Relaxed structures: ZrTiN2

Films of ZrTiN2 with (11-20) faces were cut to different thicknesses. Each has the bulk's composition, and bare surfaces. The in-plane lattice was held at the bulk's, and all atoms relaxed.

ZrTiN2 (P-6m2), relaxed in PBEsol (SIESTA):
{"group": "P-6m2", "cell": {"a": 3.054, "c": 5.279}, "sites": [["N", "2h", "1/3", "2/3", 0.2368], ["Ti", "1e", "2/3", "1/3", 0], ["Zr", "1b", 0, 0, 0.5]]}

The (11-20) surface of ZrTiN2 (P-6m2), 4.6 Å film, relaxed in PBE (Quantum ESPRESSO):
12
Lattice="5.3105 0 0 0 5.3264 0 0 0 16.0779" pbc="T T F"
Zr 1.328 2.398 6.518
N 2.702 0.88 6.6
N 5.264 0.88 6.6
Ti 3.983 4.764 6.71
Ti 3.983 1.835 8.039
N 2.697 3.519 8.039
N 5.268 3.519 8.039
Zr 1.328 5.241 8.039
Ti 3.983 4.764 9.368
N 2.702 0.88 9.478
N 5.264 0.88 9.478
Zr 1.328 2.398 9.56

The (11-20) surface of ZrTiN2 (P-6m2), 4.6 Å film, relaxed in PBEsol (SIESTA):
12
Lattice="5.2786 0 0 0 5.2889 0 0 0 16.0779" pbc="T T F"
Zr 1.32 2.396 6.531
N 2.688 0.873 6.6
N 5.23 0.873 6.6
Ti 3.959 4.715 6.721
Ti 3.959 1.82 8.039
N 2.683 3.494 8.039
N 5.235 3.494 8.039
Zr 1.32 5.211 8.039
Ti 3.959 4.715 9.357
N 2.688 0.873 9.478
N 5.23 0.873 9.478
Zr 1.32 2.396 9.547

The (11-20) surface of ZrTiN2 (P-6m2), 6.2 Å film, relaxed in PBE (Quantum ESPRESSO):
16
Lattice="5.3105 0 0 0 5.3264 0 0 0 17.6169" pbc="T T F"
Zr 1.328 2.383 6.446
N 2.698 0.886 6.667
N 5.268 0.886 6.667
Ti 3.983 4.721 6.78
N 2.694 3.54 7.899
N 5.272 3.54 7.899
Ti 3.983 1.852 8.013
Zr 1.328 5.273 8.074
Zr 1.328 2.61 9.543
Ti 3.983 4.515 9.604
N 2.694 0.876 9.718
N 5.272 0.876 9.718
Ti 3.983 2.058 10.837
N 2.698 3.549 10.95
N 5.268 3.549 10.95
Zr 1.328 5.047 11.171

The (11-20) surface of ZrTiN2 (P-6m2), 6.2 Å film, relaxed in PBEsol (SIESTA):
16
Lattice="5.2786 0 0 0 5.2889 0 0 0 17.6169" pbc="T T F"
Zr 1.32 2.391 6.475
N 2.685 0.88 6.664
N 5.233 0.88 6.664
Ti 3.959 4.68 6.779
N 2.684 3.512 7.924
N 5.234 3.512 7.924
Ti 3.959 1.827 8.025
Zr 1.32 5.237 8.068
Zr 1.32 2.593 9.549
Ti 3.959 4.472 9.591
N 2.684 0.867 9.693
N 5.234 0.867 9.693
Ti 3.959 2.036 10.838
N 2.685 3.524 10.953
N 5.233 3.524 10.953
Zr 1.32 5.035 11.142

The (11-20) surface of ZrTiN2 (P-6m2), 7.7 Å film, relaxed in PBE (Quantum ESPRESSO):
20
Lattice="5.3105 0 0 0 5.3264 0 0 0 19.1558" pbc="T T F"
Zr 1.328 2.396 6.459
N 2.703 0.889 6.639
N 5.263 0.889 6.639
Ti 3.983 4.718 6.765
N 2.697 3.537 7.957
N 5.269 3.537 7.957
Zr 1.328 5.292 8.028
Ti 3.983 1.801 8.058
N 2.717 0.896 9.578
N 5.249 0.896 9.578
Zr 1.328 2.643 9.578
Ti 3.983 4.487 9.578
Ti 3.983 1.801 11.097
Zr 1.328 5.292 11.128
N 2.697 3.537 11.199
N 5.269 3.537 11.199
Ti 3.983 4.718 12.391
N 2.703 0.889 12.517
N 5.263 0.889 12.517
Zr 1.328 2.396 12.697

The (11-20) surface of ZrTiN2 (P-6m2), 7.7 Å film, relaxed in PBEsol (SIESTA):
20
Lattice="5.2786 0 0 0 5.2889 0 0 0 19.1558" pbc="T T F"
Zr 1.32 2.401 6.49
N 2.691 0.884 6.648
N 5.227 0.884 6.648
Ti 3.959 4.675 6.771
N 2.685 3.51 7.978
N 5.233 3.51 7.978
Zr 1.32 5.254 8.034
Ti 3.959 1.79 8.068
N 2.703 0.884 9.578
N 5.215 0.884 9.578
Zr 1.32 2.621 9.578
Ti 3.959 4.448 9.578
Ti 3.959 1.79 11.088
Zr 1.32 5.254 11.121
N 2.685 3.51 11.178
N 5.233 3.51 11.178
Ti 3.959 4.675 12.384
N 2.691 0.884 12.508
N 5.227 0.884 12.508
Zr 1.32 2.401 12.666

The (11-20) surface of ZrTiN2 (P-6m2), 9.2 Å film, relaxed in PBE (Quantum ESPRESSO):
24
Lattice="5.3105 0 0 0 5.3264 0 0 0 20.6948" pbc="T T F"
Zr 1.328 2.392 6.453
N 2.702 0.889 6.648
N 5.264 0.889 6.648
Ti 3.983 4.719 6.764
N 2.703 3.542 7.95
N 5.263 3.542 7.95
Zr 1.328 5.302 8.036
Ti 3.983 1.788 8.068
Zr 1.328 2.646 9.526
N 2.712 0.891 9.619
N 5.253 0.891 9.619
Ti 3.983 4.469 9.587
Ti 3.983 1.806 11.107
N 2.712 3.554 11.075
N 5.253 3.554 11.075
Zr 1.328 5.309 11.169
Ti 3.983 4.452 12.627
N 2.703 0.879 12.745
N 5.263 0.879 12.745
Zr 1.328 2.638 12.659
Ti 3.983 2.056 13.93
N 2.702 3.552 14.047
N 5.264 3.552 14.047
Zr 1.328 5.055 14.242

The (11-20) surface of ZrTiN2 (P-6m2), 9.2 Å film, relaxed in PBEsol (SIESTA):
24
Lattice="5.2786 0 0 0 5.2889 0 0 0 20.6948" pbc="T T F"
Zr 1.32 2.4 6.49
N 2.691 0.886 6.661
N 5.227 0.886 6.661
Ti 3.959 4.676 6.773
N 2.691 3.514 7.977
N 5.227 3.514 7.977
Zr 1.32 5.262 8.045
Ti 3.959 1.78 8.08
Zr 1.32 2.626 9.542
N 2.7 0.88 9.62
N 5.217 0.88 9.62
Ti 3.959 4.43 9.591
Ti 3.959 1.785 11.104
N 2.7 3.525 11.075
N 5.217 3.525 11.075
Zr 1.32 5.27 11.153
Ti 3.959 4.424 12.615
N 2.691 0.87 12.717
N 5.227 0.87 12.717
Zr 1.32 2.617 12.65
Ti 3.959 2.031 13.921
N 2.691 3.53 14.034
N 5.227 3.53 14.034
Zr 1.32 5.044 14.205
